Mo3CrCN3 (Pm)

Mo3CrCN3 was derived from W3CrCN3 (Pm; itself made from WN by substitution) by replacing W by Mo.

VASP relaxed the cell in PBEsol, with PBE PAW potentials (C, N, Cr_pv, Mo_sv), a 520 eV cutoff, Gaussian smearing of 0.1 eV. A copy was also relaxed with the machine-learned potential PET-OMat-S.

Computing times, on virtual CPUs of a shared server
Method | k-points | One run
PBEsol (VASP) | 7×12×7 | 2.3 min on 2 CPUs
LAK (VASP) | 7×12×7 | 7.4 min on 2 CPUs
PET-OMat-S | n/a | under 1 s on 1 CPU
One run is the wall time to compute the 8-atom cell from scratch, at fixed geometry with those k-points, plus any analysis of its bands, orbitals and charges, which differs between methods.

The properties listed below are for a state with no moment on Cr. The formation energy's elemental references include diamond-cubic C. The density of states is a broadened average over interpolated bands, and can be 20% or more from the value at the Fermi level itself.

Monoclinic, Pm (No. 6), with a = 5.513 Å, b = 2.824 Å, c = 5.585 Å, β = 119.2°
C 1a (0.913, 0, 0.841)
N 1b (0.668, 1/2, 0.326), 1a (0.420, 0, 0.835), 1b (0.165, 1/2, 0.332)
Cr 1b (0.751, 1/2, 0.997)
Mo 1a (0.503, 0, 0.507), 1b (0.249, 1/2, 0.998), 1a (0.997, 0, 0.497)

Property | Method and value
Formation energy (eV/atom) | PBEsol gives −0.516, PET-OMat-S gives −0.410
Volume per atom (Å³) | PBEsol gives 9.49, PET-OMat-S gives 9.75
Bulk modulus (GPa) | PET-OMat-S gives 342
Density of states at E_F (states/eV per atom) | PBEsol gives 0.53

It has no band gap in PBEsol, and the states at the Fermi level are mainly Mo d and Cr d.

At 0 K, PET-OMat-S finds no imaginary vibration in a supercell of 16 atoms.